Relaxed structures: W2CoAg

Hydrostatic pressure was applied to W2CoAg. The atoms and the lattice relaxed at each pressure.

W2CoAg (Pmm2), unstable to distortion according to a learned potential, relaxed in r2SCAN (VASP):
{"group": "Pmm2", "cell": {"a": 2.7, "b": 4.411, "c": 4.901}, "sites": [["Ag", "1c", 0.5, 0, 0.3524], ["Co", "1d", 0.5, 0.5, 0.6632], ["W", "1a", 0, 0, 0.8357], ["W", "1b", 0, 0.5, 0.1487]]}

W2CoAg (Pmm2), at 2 GPa, relaxed in r2SCAN (VASP):
{"group": "Pmm2", "cell": {"a": 2.694, "b": 4.4, "c": 4.884}, "sites": [["Ag", "1c", 0.5, 0, 0.3522], ["Co", "1d", 0.5, 0.5, 0.6629], ["W", "1a", 0, 0, 0.8354], ["W", "1b", 0, 0.5, 0.1494]]}

W2CoAg (Pmm2), at 2 GPa, relaxed in PBEsol (GPAW):
{"group": "Pmm2", "cell": {"a": 2.682, "b": 4.383, "c": 4.835}, "sites": [["Ag", "1c", 0.5, 0, 0.3497], ["Co", "1d", 0.5, 0.5, 0.6646], ["W", "1a", 0, 0, 0.8334], ["W", "1b", 0, 0.5, 0.1523]]}

W2CoAg (Pmm2), at 4 GPa, relaxed in r2SCAN (VASP):
{"group": "Pmm2", "cell": {"a": 2.687, "b": 4.39, "c": 4.869}, "sites": [["Ag", "1c", 0.5, 0, 0.352], ["Co", "1d", 0.5, 0.5, 0.6626], ["W", "1a", 0, 0, 0.8352], ["W", "1b", 0, 0.5, 0.1503]]}

W2CoAg (Pmm2), at 4 GPa, relaxed in PBEsol (GPAW):
{"group": "Pmm2", "cell": {"a": 2.676, "b": 4.373, "c": 4.821}, "sites": [["Ag", "1c", 0.5, 0, 0.3495], ["Co", "1d", 0.5, 0.5, 0.6642], ["W", "1a", 0, 0, 0.8332], ["W", "1b", 0, 0.5, 0.153]]}

W2CoAg (Pmm2), at 6 GPa, relaxed in r2SCAN (VASP):
{"group": "Pmm2", "cell": {"a": 2.681, "b": 4.381, "c": 4.854}, "sites": [["Ag", "1c", 0.5, 0, 0.3518], ["Co", "1d", 0.5, 0.5, 0.6622], ["W", "1a", 0, 0, 0.835], ["W", "1b", 0, 0.5, 0.151]]}

W2CoAg (Pmm2), at 6 GPa, relaxed in PBEsol (GPAW):
{"group": "Pmm2", "cell": {"a": 2.671, "b": 4.363, "c": 4.808}, "sites": [["Ag", "1c", 0.5, 0, 0.3494], ["Co", "1d", 0.5, 0.5, 0.664], ["W", "1a", 0, 0, 0.8331], ["W", "1b", 0, 0.5, 0.1535]]}

W2CoAg (Pmm2), at 8 GPa, relaxed in r2SCAN (VASP):
{"group": "Pmm2", "cell": {"a": 2.675, "b": 4.372, "c": 4.84}, "sites": [["Ag", "1c", 0.5, 0, 0.3516], ["Co", "1d", 0.5, 0.5, 0.662], ["W", "1a", 0, 0, 0.8348], ["W", "1b", 0, 0.5, 0.1516]]}

W2CoAg (Pmm2), at 8 GPa, relaxed in PBEsol (GPAW):
{"group": "Pmm2", "cell": {"a": 2.665, "b": 4.354, "c": 4.795}, "sites": [["Ag", "1c", 0.5, 0, 0.3493], ["Co", "1d", 0.5, 0.5, 0.6637], ["W", "1a", 0, 0, 0.8329], ["W", "1b", 0, 0.5, 0.1541]]}
